Crystal record: Nb3WCN2 (Imm2)

This crystal was built from Nb3MoCN2 (Imm2; itself made from Nb4N3 by substitution) by replacing Mo by W.

How was it computed?
r2SCAN: meta-GGA DFT (our DFT code), gave the structure
PBEsol: plane-wave DFT (our DFT code), relaxed for itself

Computing times, on virtual CPUs of a shared AMD EPYC server
Method | k-points | One run
r2SCAN (our DFT code) | 12×12×12 | 3.6 min on 1 CPU
PBEsol (our DFT code) | 12×12×12 | 91 s on 1 CPU
r2SCAN+SOC (our DFT code) | 12×12×12 | 2.7 min on 2 CPUs
MS-B86bl (VASP) | 12×12×12 | not given
HSE06 (our DFT code) | 10×10×10 | 60 s on 8 CPUs
HISS (our DFT code) | 10×10×10 | 75 s on 8 CPUs
PBEsol+DMFT (w2dynamics) | 10×10×10 | not given
One run is the wall time to compute the 7-atom cell from scratch, at fixed geometry with those k-points, plus any analysis of its bands, orbitals and charges, which differs between methods. DMFT's k-points and times are for primitive cells, which can have fewer atoms, and one run covers its bands and all the iterations of its loop.

The formation energy's elemental references include diamond-cubic C. The resistivity is only the part that phonons cause in a perfect, ordered crystal, by the Boltzmann equation with harmonic phonons and no thermal expansion. In tests, half of 74 compounds measured 1.1 to 2 times r2SCAN's value, or 1.2 to 2.1 times PBEsol's, in part from their defects. A quarter measured more, carbides often several times as much, and a few about a third less than was computed. Spin-orbit coupling is left out, and can matter with W: in tests with Ta, W, Re, Ir and Pt, leaving it out put the resistivity 4 to 36% low. The mean over directions is the inverse of the mean conductivity, and is near a polycrystal's value.

Where are the atoms?
The crystal is orthorhombic (Imm2). Its primitive cell in extended XYZ format, in Å:
7
Lattice="-2.1901 2.2003 4.2825 2.1901 -2.2003 4.2825 2.1901 2.2003 -4.2825" pbc="T T T"
C 2.19 0 2.11
N 0 2.2 2.155
N 0 0 0.003
Nb 2.19 0 4.255
Nb 0 0 6.355
Nb 0 0 2.224
W 2.19 0 0.028

What does the calculation predict?
Formation energy (eV/atom): r2SCAN gives −0.774, PBEsol gives −0.802
Volume per atom (Å³): r2SCAN gives 11.79, PBEsol gives 11.59
Resistivity from phonons at 300 K (mean over directions), in μΩ cm: r2SCAN gives 38.1, PBEsol gives 29.9
Bulk modulus (GPa): PBEsol gives 316

It has no band gap in r2SCAN, and the states at the Fermi level are mainly Nb d. It has none in HSE06 or HISS either. Dynamical mean-field theory (PBEsol+DMFT in w2dynamics; U = 3.1 eV and J = 0.48 eV on Nb d; a static U of 6 eV on N p) describes the paramagnet at 600 K. Such results depend on U and J, and some true Mott insulators stay metals. The paramagnet is a Fermi liquid. It has a mass enhancement of 1.1 and no large unscreened d moment.

What is known of its stability?
At 0 K, r2SCAN finds no imaginary vibration in a supercell of 448 atoms.